Tetragonal TiRu2Cu from first principles

This crystal was built from TiRu2Al (P4/mmm; itself made from RuAl by substitution) by replacing Al by Cu.

How was it computed?
Structure relaxed by PBEsol in our DFT code. Relaxed separately: the machine-learned potential PET-OMat-S.

Computing times, on virtual CPUs of a shared Intel Xeon (Granite Rapids) server
Method | k-points | One run
PBEsol (our DFT code) | 8×8×11 | 34 s on 1 CPU
PET-OMat-S | n/a | under 1 s on 1 CPU
One run is the wall time to compute the 4-atom cell from scratch, at fixed geometry with those k-points, plus any analysis of its bands, orbitals and charges, which differs between methods.

The plasma energy is the unscreened one, from the bands' slopes on the Fermi surface, which was sampled on a fine grid of its own, and not on the k-mesh. It is not the plasmon's energy, which is shifted by transitions between bands. Among metals that have been measured, Drude fits to optical data mostly come within 10% of such values for simple and noble metals. They are up to about 40% lower for transition metals and their compounds, and lower still for strongly correlated ones. The mean over directions is a root mean square. The product ρλ of resistivity and mean free path follows from the Fermi surface alone, which was sampled on a fine grid of its own, and not on the k-mesh. It assumes one mean free path λ for all electrons, and gives neither ρ nor λ by itself. The smaller it is, the less resistivity a thin film's or wire's surfaces add. As a guide to real films it is rough: among metals that have been measured, fits to resistivity against thickness match it for some, and are larger for most, at times tenfold. The mean over directions is a harmonic one.

Where are the atoms?
Tetragonal, P4/mmm (No. 123), with a = 4.092 Å, c = 3.149 Å
Cu 1c (1/2, 1/2, 0)
Ti 1a (0, 0, 0)
Ru 2e (0, 1/2, 1/2)

What does the calculation predict?
Formation energy (eV/atom): PBEsol gives −0.174, PET-OMat-S gives −0.180
Volume per atom (Å³): PBEsol gives 13.18, PET-OMat-S gives 13.69
Drude plasma energy (mean over directions), in eV: PBEsol gives 5.14
Resistivity times mean free path, ρλ (mean over directions), in 10⁻¹⁶ Ω m²: PBEsol gives 7.09

It has no band gap in PBEsol, and the states at the Fermi level are mainly Ru d.

What is known of its stability?
At 0 K, PBEsol finds an imaginary vibration in a supercell of 108 atoms, which may only come from too few k-points, though PBEsol in the program Quantum ESPRESSO finds no imaginary vibration at the zone centre.